Computed properties of Ru3HgSiGe (I4/mmm)

Ru3HgSiGe was derived from Ru3ZnSi2 (P4/mmm) by replacing 50% of the Si by Ge in an ordered pattern, then replacing Zn by Hg.

Method
PBEsol: plane-wave DFT, gave the structure
HSE06: hybrid DFT, relaxed for itself
PET-OMat-S: machine-learned potential, relaxed for itself
r2SCAN: meta-GGA DFT, relaxed for itself

Computing times, on virtual CPUs of a shared AMD EPYC server
Method | k-points | One run
PBEsol | 7×7×7 | 44 s on 1 CPU
r2SCAN | 7×7×7 | 42 s on 1 CPU
HSE06 | 7×7×7 | 58 s on 12 CPUs
PET-OMat-S | n/a | under 1 s on 1 CPU
One run is the wall time to compute the 12-atom cell from scratch, at fixed geometry with those k-points, plus any analysis of its bands, orbitals and charges, which differs between methods.

HSE06 tends to make a metal's bands too wide and its moments too large, so a GGA is often nearer to measurement. The density of states is a broadened average over interpolated bands, and can be 20% or more from the value at the Fermi level itself.

Structure
data_Ru3HgSiGe
_symmetry_space_group_name_H-M 'I4/mmm'
_symmetry_Int_Tables_number 139
_cell_length_a 4.187
_cell_length_b 4.187
_cell_length_c 19.305
_cell_angle_alpha 90
_cell_angle_beta 90
_cell_angle_gamma 90
loop_
_atom_site_label
_atom_site_fract_x
_atom_site_fract_y
_atom_site_fract_z
Ge1 0 0 0.3282
Si1 0 0 0.1699
Hg1 0 0 0.5
Hg2 0 0 0
Ru1 0 0.5 0.25
Ru2 0 0.5 0.1029

Properties
Property | PBEsol | HSE06 | PET-OMat-S | r2SCAN
Formation energy (eV/atom) | −0.207 | −0.293 | −0.110 | −0.146
Volume per atom (Å³) | 14.10 | 14.08 | 14.70 | 14.29
Bulk modulus (GPa) | 214 | 218 | 181 | 204
Density of states within 0.4 eV of E_F (states/eV per atom) | 0.64 | 0.39 | n/a | 0.61
Shear modulus (GPa) | 80 | 78 | 66 | 76
Debye temperature from elasticity (K) | 358 | 356 | 329 | 351
Highest phonon at Γ (cm⁻¹) | 331 | 353 | 310 | 332

It has no band gap in PBEsol, and the states at the Fermi level are mainly Ru d. It has none in HSE06 either.

Stability
At 0 K, PBEsol finds no imaginary vibration at the zone centre, though HSE06 finds it unstable, with imaginary vibration at the zone centre (down to 68i cm⁻¹).